Trigonal ZrGeSi2O8 from first principles

This crystal was derived from SnGeSi2O8 (P3; itself made from SiO2 by substitution) by replacing Sn by Zr.

Method
VASP relaxed the cell in r2SCAN, with PBE PAW potentials (O, Si, Ge_d, Zr_sv), a 520 eV cutoff, Gaussian smearing of 0.1 eV. A copy was also relaxed with PBE (VASP) and the machine-learned potential MACE-MPA-0.

Computing times, on virtual CPUs of a shared server
Method | k-points | One run
r2SCAN (VASP) | 7×7×4 | not given
r2SCAN (GPAW) | 7×7×4 | 28 min on 8 CPUs
PBE (VASP) | 7×7×4 | not given
MACE-MPA-0 | n/a | under 1 s on 1 CPU
One run is the wall time to compute the 12-atom cell from scratch, at fixed geometry with those k-points, plus any analysis of its bands, orbitals and charges, which differs between methods.

A machine-learned potential finds that this structure, once disturbed, distorts and gains at least 6 meV per atom.

Properties
Property | r2SCAN | PBE | MACE-MPA-0
Band gap (eV) | 5.27 | 4.43 | n/a
Formation energy (eV/atom) | −2.790 | −2.588 | n/a
Volume per atom (Å³) | 18.69 | 19.30 | 19.03
Harmonic-mean electron mass (m_e) | 0.642 | 0.722 | n/a

In r2SCAN the gap is nearly direct; the valence edge is mainly O p; the conduction edge is mainly O s and Ge s.

Stability
At 0 K, MACE-MPA-0 finds it unstable, with imaginary vibration at the zone centre (down to 36i cm⁻¹).

Structure
The crystal is trigonal (P3). Its primitive cell in POSCAR format:
ZrGeSi2O8
1.0
-2.6392 4.5712 0
-2.6392 -4.5712 0
0 0 9.2944
O Si Ge Zr
8 2 1 1
Direct
0.3462 0.0874 0.9935
0.7264 0.0253 0.5152
0.9747 0.7011 0.5152
0.9126 0.2588 0.9935
0.2989 0.2736 0.5152
0 0 0.7497
0.6667 0.3333 0.2249
0.7412 0.6538 0.9935
0 0 0.5773
0.6667 0.3333 0.0513
0 0 0.9346
0.6667 0.3333 0.436